Tetragonal Ag4SnBi from first principles

Ag4SnBi was derived from Ag4SnSb (P4/mmm) by replacing Sb by Bi.

We optimised the atoms and lattice with plane-wave r2SCAN in our DFT code, keeping the symmetry. For comparison we relaxed it with the hybrid HSE06 (our DFT code), PBEsol (our DFT code) and the machine-learned potential PET-OMat-S.

Computing times, on virtual CPUs of a shared AMD EPYC server
Method | k-points | One run
r2SCAN (our DFT code) | 9×9×4 | 36 s on 1 CPU
r2SCAN (VASP) | 9×9×4 | not given
PBEsol (our DFT code) | 9×9×4 | 24 s on 1 CPU
r2SCAN+SOC (our DFT code) | 9×9×4 | 53 s on 2 CPUs
rMS-RPBEl (VASP) | 9×9×4 | not given
HSE06 (our DFT code) | 7×7×3 | 54 s on 2 CPUs
PET-OMat-S | n/a | under 1 s on 1 CPU
One run is the wall time to compute the 6-atom cell from scratch, at fixed geometry with those k-points, plus any analysis of its bands, orbitals and charges, which differs between methods.

A machine-learned potential finds that this structure, once disturbed, distorts and gains at least 20 meV per atom. HSE06 tends to make a metal's bands too wide and its moments too large, so a GGA is often nearer to measurement. The density of states is a broadened average over interpolated bands, and can be 20% or more from the value at the Fermi level itself.

The crystal is tetragonal (P4/mmm). Its primitive cell in extended XYZ format, in Å:
6
Lattice="0 -2.6187 2.6187 0 2.6187 2.6187 -9.1592 0 0" pbc="T T T"
Ag -2.875 0 0
Ag -6.284 0 0
Ag -1.49 0 2.619
Ag -7.669 0 2.619
Sn 0 0 0
Bi -4.58 0 2.619

Formation energy (eV/atom): r2SCAN gives 0.121, HSE06 gives 0.063, PBEsol gives 0.054, PET-OMat-S gives 0.055
Volume per atom (Å³): r2SCAN gives 20.94, HSE06 gives 21.11, PBEsol gives 20.09, PET-OMat-S gives 21.48
Bulk modulus (GPa): PET-OMat-S gives 64
Density of states at E_F (states/eV per atom): r2SCAN gives 0.34, HSE06 gives 0.33, PBEsol gives 0.37
Highest phonon at Γ (cm⁻¹): r2SCAN gives 137, HSE06 gives 122, PBEsol gives 142, PET-OMat-S gives 129

It has no band gap in r2SCAN. It has none in HSE06 either.

At 0 K, r2SCAN finds no imaginary vibration at the zone centre, though PBEsol finds it unstable against strain. In r2SCAN it is unstable against its elements.